Relaxed structures: TiMo3Te8

One point defect at a time was put into TiMo3Te8: Mo vacancy (site 2 of 2); Te vacancy (site 1 of 4); Ti interstitial. The perfect cell has 36 atoms. Its lattice was held, and the atoms relaxed.

TiMo3Te8 (P-6m2), relaxed in r2SCAN+rVV10:
{"group": "P-6m2", "cell": {"a": 3.589, "c": 28.182}, "sites": [["Mo", "1b", 0, 0, 0.5], ["Mo", "2i", "2/3", "1/3", 0.2506], ["Te", "2g", 0, 0, 0.1876], ["Te", "2g", 0, 0, 0.3137], ["Te", "2i", "2/3", "1/3", 0.0642], ["Te", "2i", "2/3", "1/3", 0.4369], ["Ti", "1a", 0, 0, 0]]}

A neutral Mo vacancy (site 2 of 2) in TiMo3Te8 (P-6m2), 36-atom cell, relaxed in r2SCAN+rVV10:
{"group": "P-62m", "cell": {"a": 6.216, "c": 28.182}, "sites": [["Mo", "2d", "1/3", "2/3", 0.5], ["Mo", "6i", 0, 0.3336, 0.2521], ["Te", "2e", 0, 0, 0.1889], ["Te", "2e", 0, 0, 0.315], ["Te", "4h", "1/3", "2/3", 0.1889], ["Te", "4h", "1/3", "2/3", 0.3151], ["Te", "6i", 0, 0.3322, 0.4377], ["Te", "6i", 0, 0.3333, 0.0642], ["Ti", "1a", 0, 0, 0], ["Ti", "2c", "1/3", "2/3", 0]]}

A neutral Mo vacancy (site 2 of 2) in TiMo3Te8 (P-6m2), 36-atom cell, relaxed in rVV10:
{"group": "P-62m", "cell": {"a": 6.308, "c": 28.205}, "sites": [["Mo", "2d", "1/3", "2/3", 0.5], ["Mo", "6i", 0, 0.3342, 0.2517], ["Te", "2e", 0, 0, 0.1876], ["Te", "2e", 0, 0, 0.3155], ["Te", "4h", "1/3", "2/3", 0.1874], ["Te", "4h", "1/3", "2/3", 0.3159], ["Te", "6i", 0, 0.3311, 0.4367], ["Te", "6i", 0, 0.3333, 0.0651], ["Ti", "1a", 0, 0, 0], ["Ti", "2c", "1/3", "2/3", 0]]}

A neutral Te vacancy (site 1 of 4) in TiMo3Te8 (P-6m2), 36-atom cell, relaxed in r2SCAN+rVV10:
{"group": "P31m", "cell": {"a": 6.216, "c": 28.182}, "sites": [["Mo", "1a", 0, 0, 0.5043], ["Mo", "2b", "1/3", "2/3", 0.5037], ["Mo", "3c", 0, 0.3333, 0.7512], ["Mo", "3c", 0, 0.425, 0.2524], ["Te", "1a", 0, 0, 0.2528], ["Te", "1a", 0, 0, 0.6883], ["Te", "1a", 0, 0, 0.8143], ["Te", "2b", "1/3", "2/3", 0.1828], ["Te", "2b", "1/3", "2/3", 0.3218], ["Te", "2b", "1/3", "2/3", 0.6883], ["Te", "2b", "1/3", "2/3", 0.8143], ["Te", "3c", 0, 0.3316, 0.4409], ["Te", "3c", 0, 0.3317, 0.0639], ["Te", "3c", 0, 0.3341, 0.567], ["Te", "3c", 0, 0.3343, 0.9357], ["Ti", "1a", 0, 0, 0.9989], ["Ti", "2b", "1/3", "2/3", 0]]}

A neutral Te vacancy (site 1 of 4) in TiMo3Te8 (P-6m2), 36-atom cell, relaxed in rVV10:
{"group": "P31m", "cell": {"a": 6.308, "c": 28.205}, "sites": [["Mo", "1a", 0, 0, 0.504], ["Mo", "2b", "1/3", "2/3", 0.5032], ["Mo", "3c", 0, 0.3332, 0.7513], ["Mo", "3c", 0, 0.4253, 0.2522], ["Te", "1a", 0, 0, 0.2529], ["Te", "1a", 0, 0, 0.6873], ["Te", "1a", 0, 0, 0.8155], ["Te", "2b", "1/3", "2/3", 0.1815], ["Te", "2b", "1/3", "2/3", 0.3228], ["Te", "2b", "1/3", "2/3", 0.6874], ["Te", "2b", "1/3", "2/3", 0.8154], ["Te", "3c", 0, 0.3312, 0.0652], ["Te", "3c", 0, 0.3312, 0.4395], ["Te", "3c", 0, 0.3342, 0.5676], ["Te", "3c", 0, 0.3345, 0.9353], ["Ti", "1a", 0, 0, 0.9991], ["Ti", "2b", "1/3", "2/3", 0.0006]]}

A neutral Ti interstitial in TiMo3Te8 (P-6m2), 36-atom cell, relaxed in r2SCAN+rVV10:
37
Lattice="0 6.2161 0 -5.3833 -3.108 0 0 0 28.1818" pbc="T T T"
Ti -3.589 -0.042 0.09
Ti -1.794 3.066 0.09
Ti 0 6.176 0.087
Te -3.59 2.031 1.888
Te 0 2.031 1.887
Te -1.794 5.139 1.888
Te -3.589 -0.041 5.283
Te -1.795 3.067 5.283
Te 0 6.175 5.283
Mo -3.589 2.031 7.06
Mo 0 2.031 7.06
Mo -1.794 5.139 7.06
Te -3.589 -0.041 8.832
Te -1.795 3.067 8.832
Te 0 6.175 8.832
Te -3.589 2.025 12.221
Te 0 2.023 12.22
Te -1.795 5.133 12.221
Mo -3.591 -0.048 13.998
Mo -1.792 3.06 13.998
Mo 0 6.168 13.999
Te -3.585 2.025 15.769
Te 0 2.021 15.775
Te -1.798 5.134 15.769
Te -3.639 0.001 19.2
Te -1.745 3.109 19.2
Te 0 6.024 19.177
Mo -2.143 -0.953 21.13
Ti 0 1.538 21.134
Mo -3.24 2.155 21.13
Mo 0 4.002 21.129
Te -3.639 -0.001 23.064
Te -1.745 3.108 23.064
Te 0 6.019 23.089
Te -3.584 2.033 26.467
Te 0 2.029 26.459
Te -1.799 5.141 26.467

A neutral Ti interstitial in TiMo3Te8 (P-6m2), 36-atom cell, relaxed in rVV10:
37
Lattice="0 6.3082 0 -5.463 -3.1541 0 0 0 28.2045" pbc="T T T"
Ti -3.643 -0.035 0.084
Ti -1.82 3.119 0.084
Ti 0 6.274 0.086
Te -3.642 2.068 1.906
Te 0 2.07 1.905
Te -1.821 5.222 1.906
Te -3.642 -0.038 5.254
Te -1.821 3.116 5.254
Te 0 6.271 5.253
Mo -3.643 2.065 7.061
Mo 0 2.064 7.062
Mo -1.82 5.219 7.061
Te -3.642 -0.038 8.863
Te -1.821 3.116 8.863
Te 0 6.269 8.864
Te -3.641 2.054 12.206
Te 0 2.052 12.204
Te -1.822 5.208 12.206
Mo -3.646 -0.051 14.014
Mo -1.817 3.103 14.014
Mo 0 6.259 14.015
Te 0 2.049 15.822
Te -3.638 2.055 15.813
Te -1.825 5.209 15.813
Te -3.694 -0.013 19.188
Te -1.769 3.141 19.188
Te 0 6.112 19.169
Mo -2.177 -0.971 21.151
Ti 0 1.548 21.155
Mo -3.286 2.183 21.151
Mo 0 4.053 21.151
Te -3.694 -0.015 23.12
Te -1.769 3.139 23.12
Te 0 6.107 23.141
Te -3.637 2.071 26.46
Te 0 2.062 26.452
Te -1.826 5.225 26.46
